Relaxed structures: RuCoNiGe6

Films of RuCoNiGe6 with (110) faces were cut to different thicknesses. Each has the bulk's composition, and bare surfaces. Indices refer to the conventional cell of the ordered crystal (Imm2). The in-plane lattice was held at the bulk's, and all atoms relaxed.

The (110) surface of RuCoNiGe6 (Imm2), 6.6 Å film, relaxed in PBEsol:
18
Lattice="6.9844 0 0 -3.4922 6.0681 0 0 0 17.9767" pbc="T T F"
Ge 0.133 0.052 6.6
Ge 3.484 2.033 6.597
Ge 0.037 3.984 6.599
Ru 1.231 6.06 7.307
Co 1.215 2.033 7.401
Ni -2.277 4.043 7.374
Ge 2.344 0.014 8.192
Ge -1.086 2.057 8.187
Ge 2.401 3.995 8.162
Ge 4.735 0.014 9.785
Ge 1.181 2.057 9.79
Ge 4.678 3.995 9.814
Co -1.121 2.033 10.576
Ni 2.371 4.043 10.603
Ru -1.137 6.06 10.669
Ge 6.946 0.052 11.377
Ge 3.595 2.033 11.379
Ge 0.057 3.984 11.378

The (110) surface of RuCoNiGe6 (Imm2), 9.8 Å film, relaxed in PBEsol:
27
Lattice="6.9844 0 0 -3.4922 6.0681 0 0 0 21.2586" pbc="T T F"
Ge 0.064 0.045 6.599
Ge 3.462 2.05 6.604
Ge 0.021 3.977 6.598
Ni -2.323 4.038 7.333
Co 1.172 2.035 7.359
Ru 1.198 6.061 7.368
Ge 2.285 0.01 8.074
Ge -1.107 2.076 8.192
Ge 2.374 3.981 8.183
Ge 4.79 0.033 9.826
Ge 1.178 2.043 9.77
Ge -2.293 3.994 9.799
Co -1.101 2.046 10.629
Ni 2.391 4.021 10.629
Ru -1.101 6.066 10.629
Ge -0.008 0.033 11.432
Ge 3.604 2.043 11.489
Ge 0.09 3.994 11.46
Ge -1.095 2.076 13.067
Ge 2.408 3.981 13.075
Ge 2.497 0.01 13.184
Co 3.61 2.035 13.899
Ni 0.121 4.038 13.925
Ru -3.4 6.061 13.891
Ge 4.718 0.045 14.66
Ge 1.32 2.05 14.654
Ge -2.224 3.977 14.66

The (110) surface of RuCoNiGe6 (Imm2), 13.1 Å film, relaxed in PBEsol:
36
Lattice="6.9844 0 0 -3.4922 6.0681 0 0 0 24.5405" pbc="T T F"
Ge -0.092 3.984 6.649
Ge -0.025 0.05 6.653
Ge 3.349 2.016 6.666
Co 1.079 2.027 7.444
Ni 4.573 4.038 7.401
Ru 1.077 6.047 7.413
Ge 2.174 0.004 8.245
Ge 5.761 2.063 8.203
Ge 2.269 3.982 8.195
Ge 1.02 2.041 9.822
Ge 4.519 4.018 9.822
Ge 4.491 0.03 9.858
Co 5.669 2.086 10.621
Ni 2.19 4.007 10.637
Ru -1.365 6.065 10.86
Ge 6.696 0.038 11.29
Ge -0.049 3.99 11.445
Ge 3.464 2.057 11.473
Ge -0.978 2.057 13.068
Ge 2.535 3.99 13.096
Ge 2.773 0.038 13.25
Ru -3.134 6.065 13.681
Co 3.8 2.086 13.92
Ni 0.295 4.007 13.904
Ge 4.978 0.03 14.682
Ge 1.465 2.041 14.718
Ge -2.034 4.018 14.719
Ge 0.312 0.004 16.296
Ge 3.709 2.063 16.338
Ge 0.216 3.982 16.346
Co 1.406 2.027 17.097
Ni -2.088 4.038 17.14
Ru 1.408 6.047 17.127
Ge 2.511 0.05 17.888
Ge -0.864 2.016 17.874
Ge 2.577 3.984 17.891
